Relaxed structures: Mo2Ni

Films of Mo2Ni with (101) faces were cut to different thicknesses. Each has the bulk's composition, and bare surfaces. The in-plane lattice was held at the bulk's, and all atoms relaxed.

The (101) surface of Mo2Ni (I4/mcm), 3.7 Å film, relaxed in r2SCAN (VASP):
6
Lattice="4.8219 -0.0035 0 -1.1815 4.6749 0 0 0 15.5702" pbc="T T F"
Mo 1.918 3.556 6.764
Ni -0.493 4.277 6.771
Mo 4.023 1.694 7.317
Mo 1.975 1.14 8.254
Ni 0.488 3.236 8.799
Mo 2.898 3.953 8.806

The (101) surface of Mo2Ni (I4/mcm), 3.7 Å film, relaxed in PBEsol (Quantum ESPRESSO):
6
Lattice="4.7922 0 0 -1.1708 4.6469 0 0 0 15.5702" pbc="T T F"
Mo 1.913 3.47 6.781
Ni -0.472 4.239 6.77
Mo 4.011 1.681 7.312
Mo 1.952 1.141 8.258
Ni 0.472 3.23 8.801
Mo 2.879 3.999 8.789

The (101) surface of Mo2Ni (I4/mcm), 5.5 Å film, relaxed in r2SCAN (VASP):
9
Lattice="4.8219 -0.0035 0 -1.1815 4.6749 0 0 0 17.4172" pbc="T T F"
Ni -0.438 4.196 6.732
Mo 2.019 3.697 6.751
Mo 3.913 1.574 7.333
Mo 1.75 1.114 8.404
Ni 0.521 3.213 8.709
Mo 3.007 3.889 9.013
Mo 4.106 1.423 10.084
Mo 1.806 0.109 10.666
Ni 1.709 2.523 10.685

The (101) surface of Mo2Ni (I4/mcm), 5.5 Å film, relaxed in PBEsol (Quantum ESPRESSO):
9
Lattice="4.7922 0 0 -1.1708 4.6469 0 0 0 17.4172" pbc="T T F"
Ni -0.433 4.18 6.738
Mo 2.011 3.651 6.77
Mo 3.899 1.576 7.339
Mo 1.74 1.109 8.398
Ni 0.522 3.197 8.709
Mo 2.992 3.868 9.019
Mo 4.088 1.428 10.078
Mo 1.769 0.105 10.647
Ni 1.708 2.511 10.68

The (101) surface of Mo2Ni (I4/mcm), 7.4 Å film, relaxed in r2SCAN (VASP):
12
Lattice="4.8219 -0.0035 0 -1.1815 4.6749 0 0 0 19.2642" pbc="T T F"
Mo 2.001 3.705 6.757
Ni -0.456 4.306 6.752
Mo 3.969 1.674 7.263
Mo 1.883 1.167 8.357
Ni 0.565 3.267 8.677
Mo 3.044 4.006 8.998
Mo 4.13 1.666 10.266
Ni 1.787 2.409 10.587
Mo 0.469 4.508 10.908
Mo 3.205 3.998 12.001
Ni 2.808 1.369 12.512
Mo 0.351 1.97 12.507

The (101) surface of Mo2Ni (I4/mcm), 7.4 Å film, relaxed in PBEsol (Quantum ESPRESSO):
12
Lattice="4.7922 0 0 -1.1708 4.6469 0 0 0 19.2642" pbc="T T F"
Mo 1.986 3.651 6.779
Ni -0.458 4.274 6.777
Mo 3.962 1.672 7.278
Mo 1.875 1.157 8.356
Ni 0.567 3.255 8.692
Mo 3.027 3.983 9.02
Mo 4.107 1.661 10.244
Ni 1.775 2.389 10.572
Mo 0.466 4.487 10.909
Mo 3.172 3.972 11.986
Ni 2.8 1.371 12.487
Mo 0.355 1.993 12.485

The (101) surface of Mo2Ni (I4/mcm), 9.2 Å film, relaxed in r2SCAN (VASP):
15
Lattice="4.8219 -0.0035 0 -1.1815 4.6749 0 0 0 21.1112" pbc="T T F"
Mo 1.977 3.651 6.756
Ni -0.48 4.273 6.757
Mo 3.951 1.664 7.252
Mo 1.85 1.138 8.345
Ni 0.539 3.257 8.698
Mo 2.994 3.959 9.003
Mo 4.131 1.602 10.177
Ni 1.738 2.344 10.556
Mo 0.434 4.483 10.934
Mo 2.998 3.956 12.108
Ni 2.917 1.404 12.413
Mo 0.542 2.157 12.766
Mo 0.538 4.323 13.859
Ni 4.151 0.664 14.354
Mo 2.947 2.895 14.355

The (101) surface of Mo2Ni (I4/mcm), 9.2 Å film, relaxed in PBEsol (Quantum ESPRESSO):
15
Lattice="4.7922 0 0 -1.1708 4.6469 0 0 0 21.1112" pbc="T T F"
Mo 1.97 3.597 6.788
Ni -0.473 4.243 6.789
Mo 3.956 1.663 7.273
Mo 1.851 1.129 8.354
Ni 0.543 3.242 8.721
Mo 2.979 3.936 9.029
Mo 4.109 1.597 10.17
Ni 1.724 2.324 10.556
Mo 0.436 4.46 10.941
Mo 2.98 3.935 12.083
Ni 2.902 1.403 12.39
Mo 0.533 2.156 12.757
Mo 0.537 4.327 13.838
Ni 4.121 0.663 14.322
Mo 2.898 2.874 14.323
